Computed properties of CrNi3Tl2Se4 (P-4m2)

This crystal was built from CrCo3Tl2Se4 (P-4m2; itself made from Co3NiTl2Se4 by substitution) by replacing Co by Ni.

Method
rev-vdW-DF2: plane-wave DFT (VASP), gave the structure

Computing times, on virtual CPUs of a shared server
Method | k-points | One run
rev-vdW-DF2 (VASP) | 9×9×3 | 3.5 min on 16 CPUs
One run is the wall time to compute the 10-atom cell from scratch, at fixed geometry with those k-points, plus any analysis of its bands, orbitals and charges, which differs between methods.

The density of states is a broadened average over interpolated bands, and can be 20% or more from the value at the Fermi level itself. The spins were started parallel, and another order may lie lower.

Structure
Tetragonal, P-4m2 (No. 115), with a = 3.849 Å, c = 13.834 Å
Cr 1b (1/2, 1/2, 0)
Ni 1d (0, 0, 1/2), 1a (0, 0, 0), 1c (1/2, 1/2, 1/2)
Se 2g (1/2, 0, 0.1055), 2g (1/2, 0, 0.3990)
Tl 2g (0, 1/2, 0.2708)

Properties
Property | rev-vdW-DF2
Formation energy (eV/atom) | −0.267
Spin moment per atom (μB) | 0.23
Volume per atom (Å³) | 20.49
Density of states at E_F (states/eV per atom) | 0.95

It has no band gap in rev-vdW-DF2, and the states at the Fermi level are mainly Ni d and Cr d.